Relaxed structures: Ga6AsSb5

Biaxial strain was applied to Ga6AsSb5 in the (001) plane. Positive strain is tensile. Indices refer to the conventional cell of the ordered crystal (Cm). On the cubic axes of the simpler crystal in which As and Sb aren't told apart, (001) is of the type {331}. The atoms and the rest of the lattice relaxed, so that the only stress is the imposed one.

Ga6AsSb5 (Cm), relaxed in WC (SIESTA):
{"group": "Cm", "cell": {"a": 18.658, "b": 4.307, "c": 8.617, "beta": 103.35}, "sites": [["As", "2a", 0.2502, 0.5, 0.6252], ["Ga", "2a", 0.0023, 0, 0.9987], ["Ga", "2a", 0.17, 0.5, 0.3472], ["Ga", "2a", 0.171, 0.5, 0.8233], ["Ga", "2a", 0.3255, 0, 0.6637], ["Ga", "2a", 0.3339, 0, 0.1654], ["Ga", "2a", 0.4978, 0.5, 0.502], ["Sb", "2a", 0.084, 0, 0.297], ["Sb", "2a", 0.0863, 0, 0.7886], ["Sb", "2a", 0.2495, 0.5, 0.1246], ["Sb", "2a", 0.4133, 0, 0.4606], ["Sb", "2a", 0.4163, 0, 0.9537]]}

Ga6AsSb5 (Cm), -1% biaxial strain in the (001) plane, relaxed in r2SCAN (VASP):
{"group": "Cm", "cell": {"a": 18.424, "b": 4.249, "c": 8.623, "beta": 103.21}, "sites": [["As", "2a", 0.2503, 0, 0.3751], ["Ga", "2a", 0.0019, 0, 0.4974], ["Ga", "2a", 0.1657, 0.5, 0.8341], ["Ga", "2a", 0.1745, 0.5, 0.3364], ["Ga", "2a", 0.3285, 0, 0.1763], ["Ga", "2a", 0.3296, 0, 0.652], ["Ga", "2a", 0.4974, 0.5, 0.001], ["Sb", "2a", 0.0842, 0.5, 0.0469], ["Sb", "2a", 0.0871, 0.5, 0.54], ["Sb", "2a", 0.2507, 0, 0.8757], ["Sb", "2a", 0.4139, 0.5, 0.2118], ["Sb", "2a", 0.4163, 0.5, 0.7034]]}

Ga6AsSb5 (Cm), -1% biaxial strain in the (001) plane, relaxed in PBEsol (VASP):
{"group": "Cm", "cell": {"a": 18.356, "b": 4.236, "c": 8.607, "beta": 103.21}, "sites": [["As", "2a", 0.2501, 0, 0.3751], ["Ga", "2a", 0.0019, 0, 0.4974], ["Ga", "2a", 0.1657, 0.5, 0.8343], ["Ga", "2a", 0.1745, 0.5, 0.3363], ["Ga", "2a", 0.3284, 0, 0.1764], ["Ga", "2a", 0.3295, 0, 0.6517], ["Ga", "2a", 0.4972, 0.5, 0.0006], ["Sb", "2a", 0.0841, 0.5, 0.0471], ["Sb", "2a", 0.0873, 0.5, 0.5402], ["Sb", "2a", 0.251, 0, 0.8759], ["Sb", "2a", 0.414, 0.5, 0.2118], ["Sb", "2a", 0.4163, 0.5, 0.7033]]}

Ga6AsSb5 (Cm), -0.5% biaxial strain in the (001) plane, relaxed in r2SCAN (VASP):
{"group": "Cm", "cell": {"a": 18.517, "b": 4.27, "c": 8.601, "beta": 103.26}, "sites": [["As", "2a", 0.2502, 0, 0.375], ["Ga", "2a", 0.002, 0, 0.4975], ["Ga", "2a", 0.1659, 0.5, 0.8343], ["Ga", "2a", 0.1746, 0.5, 0.3366], ["Ga", "2a", 0.3287, 0, 0.1764], ["Ga", "2a", 0.3299, 0, 0.6523], ["Ga", "2a", 0.4976, 0.5, 0.0014], ["Sb", "2a", 0.084, 0.5, 0.0467], ["Sb", "2a", 0.0868, 0.5, 0.5397], ["Sb", "2a", 0.2504, 0, 0.8753], ["Sb", "2a", 0.4137, 0.5, 0.2115], ["Sb", "2a", 0.4161, 0.5, 0.7032]]}

Ga6AsSb5 (Cm), -0.5% biaxial strain in the (001) plane, relaxed in PBEsol (VASP):
{"group": "Cm", "cell": {"a": 18.449, "b": 4.258, "c": 8.584, "beta": 103.26}, "sites": [["As", "2a", 0.25, 0, 0.3749], ["Ga", "2a", 0.0021, 0, 0.4976], ["Ga", "2a", 0.1658, 0.5, 0.8344], ["Ga", "2a", 0.1746, 0.5, 0.3364], ["Ga", "2a", 0.3287, 0, 0.1766], ["Ga", "2a", 0.3298, 0, 0.652], ["Ga", "2a", 0.4974, 0.5, 0.001], ["Sb", "2a", 0.0839, 0.5, 0.0469], ["Sb", "2a", 0.087, 0.5, 0.5398], ["Sb", "2a", 0.2507, 0, 0.8756], ["Sb", "2a", 0.4138, 0.5, 0.2116], ["Sb", "2a", 0.4161, 0.5, 0.7032]]}

Ga6AsSb5 (Cm), +0.5% biaxial strain in the (001) plane, relaxed in r2SCAN (VASP):
{"group": "Cm", "cell": {"a": 18.703, "b": 4.313, "c": 8.563, "beta": 103.38}, "sites": [["As", "2a", 0.25, 0.5, 0.6252], ["Ga", "2a", 0.002, 0, 0.9981], ["Ga", "2a", 0.1697, 0.5, 0.3472], ["Ga", "2a", 0.171, 0.5, 0.8232], ["Ga", "2a", 0.3252, 0, 0.6631], ["Ga", "2a", 0.3338, 0, 0.1654], ["Ga", "2a", 0.4977, 0.5, 0.5021], ["Sb", "2a", 0.0841, 0, 0.2971], ["Sb", "2a", 0.0866, 0, 0.7888], ["Sb", "2a", 0.25, 0.5, 0.1251], ["Sb", "2a", 0.4136, 0, 0.4609], ["Sb", "2a", 0.4163, 0, 0.9538]]}

Ga6AsSb5 (Cm), +0.5% biaxial strain in the (001) plane, relaxed in PBEsol (VASP):
{"group": "Cm", "cell": {"a": 18.634, "b": 4.301, "c": 8.537, "beta": 103.42}, "sites": [["As", "2a", 0.2502, 0.5, 0.6254], ["Ga", "2a", 0.002, 0, 0.9982], ["Ga", "2a", 0.1698, 0.5, 0.3472], ["Ga", "2a", 0.1709, 0.5, 0.8228], ["Ga", "2a", 0.3251, 0, 0.6633], ["Ga", "2a", 0.3337, 0, 0.1652], ["Ga", "2a", 0.4975, 0.5, 0.5017], ["Sb", "2a", 0.0842, 0, 0.2973], ["Sb", "2a", 0.0866, 0, 0.7889], ["Sb", "2a", 0.2499, 0.5, 0.1249], ["Sb", "2a", 0.4135, 0, 0.4612], ["Sb", "2a", 0.4165, 0, 0.9539]]}

Ga6AsSb5 (Cm), +1% biaxial strain in the (001) plane, relaxed in r2SCAN (VASP):
{"group": "Cm", "cell": {"a": 18.796, "b": 4.334, "c": 8.546, "beta": 103.46}, "sites": [["As", "2a", 0.2501, 0.5, 0.6254], ["Ga", "2a", 0.0019, 0, 0.9979], ["Ga", "2a", 0.1696, 0.5, 0.347], ["Ga", "2a", 0.1707, 0.5, 0.8228], ["Ga", "2a", 0.3251, 0, 0.6631], ["Ga", "2a", 0.3336, 0, 0.1652], ["Ga", "2a", 0.4975, 0.5, 0.5017], ["Sb", "2a", 0.0843, 0, 0.2974], ["Sb", "2a", 0.0867, 0, 0.789], ["Sb", "2a", 0.2502, 0.5, 0.1252], ["Sb", "2a", 0.4138, 0, 0.4612], ["Sb", "2a", 0.4165, 0, 0.9542]]}

Ga6AsSb5 (Cm), +1% biaxial strain in the (001) plane, relaxed in PBEsol (VASP):
{"group": "Cm", "cell": {"a": 18.727, "b": 4.322, "c": 8.517, "beta": 103.49}, "sites": [["As", "2a", 0.2503, 0.5, 0.6255], ["Ga", "2a", 0.0018, 0, 0.9979], ["Ga", "2a", 0.1696, 0.5, 0.3468], ["Ga", "2a", 0.1707, 0.5, 0.8225], ["Ga", "2a", 0.325, 0, 0.6632], ["Ga", "2a", 0.3336, 0, 0.1651], ["Ga", "2a", 0.4974, 0.5, 0.5015], ["Sb", "2a", 0.0844, 0, 0.2974], ["Sb", "2a", 0.0867, 0, 0.7891], ["Sb", "2a", 0.2502, 0.5, 0.1252], ["Sb", "2a", 0.4138, 0, 0.4616], ["Sb", "2a", 0.4166, 0, 0.9542]]}

Ga6AsSb5 (Cm), +1% biaxial strain in the (001) plane, relaxed in WC (SIESTA):
{"group": "Cm", "cell": {"a": 18.844, "b": 4.35, "c": 8.573, "beta": 103.49}, "sites": [["As", "2a", 0.2504, 0.5, 0.6255], ["Ga", "2a", 0.0018, 0, 0.9979], ["Ga", "2a", 0.1695, 0.5, 0.3464], ["Ga", "2a", 0.1706, 0.5, 0.8228], ["Ga", "2a", 0.3252, 0, 0.6634], ["Ga", "2a", 0.3335, 0, 0.1651], ["Ga", "2a", 0.4974, 0.5, 0.5014], ["Sb", "2a", 0.0844, 0, 0.2973], ["Sb", "2a", 0.0867, 0, 0.7891], ["Sb", "2a", 0.2501, 0.5, 0.1252], ["Sb", "2a", 0.4138, 0, 0.4615], ["Sb", "2a", 0.4166, 0, 0.9543]]}

Ga6AsSb5 (Cm), +1% biaxial strain in the (001) plane, other dimensions held, relaxed in r2SCAN (VASP):
{"group": "Cm", "cell": {"a": 18.796, "b": 4.334, "c": 8.586, "beta": 103.44}, "sites": [["As", "2a", 0.25, 0.5, 0.6253], ["Ga", "2a", 0.002, 0, 0.998], ["Ga", "2a", 0.1697, 0.5, 0.3471], ["Ga", "2a", 0.1708, 0.5, 0.8229], ["Ga", "2a", 0.3253, 0, 0.6632], ["Ga", "2a", 0.3337, 0, 0.1654], ["Ga", "2a", 0.4976, 0.5, 0.5017], ["Sb", "2a", 0.0843, 0, 0.2972], ["Sb", "2a", 0.0865, 0, 0.7888], ["Sb", "2a", 0.2501, 0.5, 0.1251], ["Sb", "2a", 0.4137, 0, 0.461], ["Sb", "2a", 0.4164, 0, 0.9542]]}

Ga6AsSb5 (Cm), +1% biaxial strain in the (001) plane, other dimensions held, relaxed in PBEsol (VASP):
{"group": "Cm", "cell": {"a": 18.727, "b": 4.322, "c": 8.566, "beta": 103.46}, "sites": [["As", "2a", 0.2502, 0.5, 0.6254], ["Ga", "2a", 0.0019, 0, 0.9981], ["Ga", "2a", 0.1698, 0.5, 0.3471], ["Ga", "2a", 0.1708, 0.5, 0.8228], ["Ga", "2a", 0.3251, 0, 0.6632], ["Ga", "2a", 0.3337, 0, 0.1652], ["Ga", "2a", 0.4976, 0.5, 0.5016], ["Sb", "2a", 0.0843, 0, 0.2973], ["Sb", "2a", 0.0866, 0, 0.789], ["Sb", "2a", 0.25, 0.5, 0.125], ["Sb", "2a", 0.4136, 0, 0.4612], ["Sb", "2a", 0.4164, 0, 0.954]]}
